Relaxed structures: TiCoNi2Al4

In TiCoNi2Al4, one Ti atom in 4 was replaced by Mg, Nb or Hf. All runs used one cell of 32 atoms, in which the atoms and the lattice relaxed.

TiCoNi2Al4 (P4/mmm), relaxed in r2SCAN+SOC:
{"group": "P4/mmm", "cell": {"a": 3.953, "c": 6.52}, "sites": [["Al", "4i", 0, 0.5, 0.2727], ["Co", "1a", 0, 0, 0], ["Ni", "1b", 0, 0, 0.5], ["Ni", "1d", 0.5, 0.5, 0.5], ["Ti", "1c", 0.5, 0.5, 0]]}

TiCoNi2Al4 (P4/mmm), relaxed in HSE06:
{"group": "P4/mmm", "cell": {"a": 3.937, "c": 6.555}, "sites": [["Al", "4i", 0, 0.5, 0.2725], ["Co", "1a", 0, 0, 0], ["Ni", "1b", 0, 0, 0.5], ["Ni", "1d", 0.5, 0.5, 0.5], ["Ti", "1c", 0.5, 0.5, 0]]}

Mg substituting for Ti in TiCoNi2Al4 (P4/mmm), 1 in 4, relaxed in r2SCAN:
{"group": "I4/mmm", "cell": {"a": 7.903, "c": 13.127}, "sites": [["Al", "16n", 0, 0.2502, 0.3634], ["Al", "16n", 0, 0.2518, 0.1379], ["Co", "8h", 0.2475, 0.2475, 0.5], ["Mg", "2a", 0, 0, 0], ["Ni", "4d", 0, 0.5, 0.25], ["Ni", "4e", 0, 0, 0.2516], ["Ni", "8f", 0.25, 0.25, 0.25], ["Ti", "2b", 0, 0, 0.5], ["Ti", "4c", 0, 0.5, 0]]}

Mg substituting for Ti in TiCoNi2Al4 (P4/mmm), 1 in 4, relaxed in PBEsol:
{"group": "I4/mmm", "cell": {"a": 7.899, "c": 13.074}, "sites": [["Al", "16n", 0, 0.2501, 0.1359], ["Al", "16n", 0, 0.2524, 0.3625], ["Co", "8h", 0.2482, 0.2482, 0], ["Mg", "2b", 0, 0, 0.5], ["Ni", "4d", 0, 0.5, 0.25], ["Ni", "4e", 0, 0, 0.2487], ["Ni", "8f", 0.25, 0.25, 0.25], ["Ti", "2a", 0, 0, 0], ["Ti", "4c", 0, 0.5, 0]]}

Mg substituting for Ti in TiCoNi2Al4 (P4/mmm), 1 in 4, relaxed in r2SCAN+SOC:
{"group": "I4/mmm", "cell": {"a": 7.902, "c": 13.133}, "sites": [["Al", "16n", 0, 0.2503, 0.1367], ["Al", "16n", 0, 0.2518, 0.3621], ["Co", "8h", 0.2474, 0.2474, 0], ["Mg", "2b", 0, 0, 0.5], ["Ni", "4d", 0, 0.5, 0.25], ["Ni", "4e", 0, 0, 0.2484], ["Ni", "8f", 0.25, 0.25, 0.25], ["Ti", "2a", 0, 0, 0], ["Ti", "4c", 0, 0.5, 0]]}

Mg substituting for Ti in TiCoNi2Al4 (P4/mmm), 1 in 4, relaxed in HSE06:
{"group": "I4/mmm", "cell": {"a": 7.868, "c": 13.225}, "sites": [["Al", "16n", 0, 0.2505, 0.1364], ["Al", "16n", 0, 0.2519, 0.3616], ["Co", "8h", 0.2469, 0.2469, 0], ["Mg", "2b", 0, 0, 0.5], ["Ni", "4d", 0, 0.5, 0.25], ["Ni", "4e", 0, 0, 0.2475], ["Ni", "8f", 0.25, 0.25, 0.25], ["Ti", "2a", 0, 0, 0], ["Ti", "4c", 0, 0.5, 0]]}

Nb substituting for Ti in TiCoNi2Al4 (P4/mmm), 1 in 4, relaxed in r2SCAN:
{"group": "I4/mmm", "cell": {"a": 7.916, "c": 13.074}, "sites": [["Al", "16n", 0, 0.25, 0.3633], ["Al", "16n", 0, 0.2506, 0.1369], ["Co", "8h", 0.2446, 0.2446, 0.5], ["Nb", "2a", 0, 0, 0], ["Ni", "4d", 0, 0.5, 0.25], ["Ni", "4e", 0, 0, 0.2499], ["Ni", "8f", 0.25, 0.25, 0.25], ["Ti", "2b", 0, 0, 0.5], ["Ti", "4c", 0, 0.5, 0]]}

Nb substituting for Ti in TiCoNi2Al4 (P4/mmm), 1 in 4, relaxed in PBEsol:
{"group": "I4/mmm", "cell": {"a": 7.906, "c": 13.028}, "sites": [["Al", "16n", 0, 0.2499, 0.1359], ["Al", "16n", 0, 0.2508, 0.3636], ["Co", "8h", 0.2458, 0.2458, 0], ["Nb", "2b", 0, 0, 0.5], ["Ni", "4d", 0, 0.5, 0.25], ["Ni", "4e", 0, 0, 0.2501], ["Ni", "8f", 0.25, 0.25, 0.25], ["Ti", "2a", 0, 0, 0], ["Ti", "4c", 0, 0.5, 0]]}

Nb substituting for Ti in TiCoNi2Al4 (P4/mmm), 1 in 4, relaxed in r2SCAN+SOC:
{"group": "I4/mmm", "cell": {"a": 7.917, "c": 13.07}, "sites": [["Al", "16n", 0, 0.25, 0.3633], ["Al", "16n", 0, 0.2506, 0.1369], ["Co", "8h", 0.2445, 0.2445, 0.5], ["Nb", "2a", 0, 0, 0], ["Ni", "4d", 0, 0.5, 0.25], ["Ni", "4e", 0, 0, 0.25], ["Ni", "8f", 0.25, 0.25, 0.25], ["Ti", "2b", 0, 0, 0.5], ["Ti", "4c", 0, 0.5, 0]]}

Nb substituting for Ti in TiCoNi2Al4 (P4/mmm), 1 in 4, relaxed in HSE06:
{"group": "I4/mmm", "cell": {"a": 7.893, "c": 13.112}, "sites": [["Al", "16n", 0, 0.2502, 0.1366], ["Al", "16n", 0, 0.2503, 0.3636], ["Co", "8h", 0.2423, 0.2423, 0], ["Nb", "2b", 0, 0, 0.5], ["Ni", "4d", 0, 0.5, 0.25], ["Ni", "4e", 0, 0, 0.25], ["Ni", "8f", 0.25, 0.25, 0.25], ["Ti", "2a", 0, 0, 0], ["Ti", "4c", 0, 0.5, 0]]}

Hf substituting for Ti in TiCoNi2Al4 (P4/mmm), 1 in 4, relaxed in r2SCAN:
{"group": "I4/mmm", "cell": {"a": 7.919, "c": 13.184}, "sites": [["Al", "16n", 0, 0.2492, 0.1363], ["Al", "16n", 0, 0.254, 0.3604], ["Co", "8h", 0.2497, 0.2497, 0], ["Hf", "2b", 0, 0, 0.5], ["Ni", "4d", 0, 0.5, 0.25], ["Ni", "4e", 0, 0, 0.2508], ["Ni", "8f", 0.25, 0.25, 0.25], ["Ti", "2a", 0, 0, 0], ["Ti", "4c", 0, 0.5, 0]]}

Hf substituting for Ti in TiCoNi2Al4 (P4/mmm), 1 in 4, relaxed in PBEsol:
{"group": "I4/mmm", "cell": {"a": 7.912, "c": 13.127}, "sites": [["Al", "16n", 0, 0.2491, 0.1356], ["Al", "16n", 0, 0.2541, 0.361], ["Co", "8h", 0.2497, 0.2497, 0], ["Hf", "2b", 0, 0, 0.5], ["Ni", "4d", 0, 0.5, 0.25], ["Ni", "4e", 0, 0, 0.2508], ["Ni", "8f", 0.25, 0.25, 0.25], ["Ti", "2a", 0, 0, 0], ["Ti", "4c", 0, 0.5, 0]]}

Hf substituting for Ti in TiCoNi2Al4 (P4/mmm), 1 in 4, relaxed in r2SCAN+SOC:
{"group": "I4/mmm", "cell": {"a": 7.92, "c": 13.178}, "sites": [["Al", "16n", 0, 0.2492, 0.1363], ["Al", "16n", 0, 0.2539, 0.3604], ["Co", "8h", 0.2498, 0.2498, 0], ["Hf", "2b", 0, 0, 0.5], ["Ni", "4d", 0, 0.5, 0.25], ["Ni", "4e", 0, 0, 0.2507], ["Ni", "8f", 0.25, 0.25, 0.25], ["Ti", "2a", 0, 0, 0], ["Ti", "4c", 0, 0.5, 0]]}

Hf substituting for Ti in TiCoNi2Al4 (P4/mmm), 1 in 4, relaxed in HSE06:
{"group": "I4/mmm", "cell": {"a": 7.892, "c": 13.256}, "sites": [["Al", "16n", 0, 0.2493, 0.1361], ["Al", "16n", 0, 0.2541, 0.3601], ["Co", "8h", 0.249, 0.249, 0], ["Hf", "2b", 0, 0, 0.5], ["Ni", "4d", 0, 0.5, 0.25], ["Ni", "4e", 0, 0, 0.2504], ["Ni", "8f", 0.25, 0.25, 0.25], ["Ti", "2a", 0, 0, 0], ["Ti", "4c", 0, 0.5, 0]]}
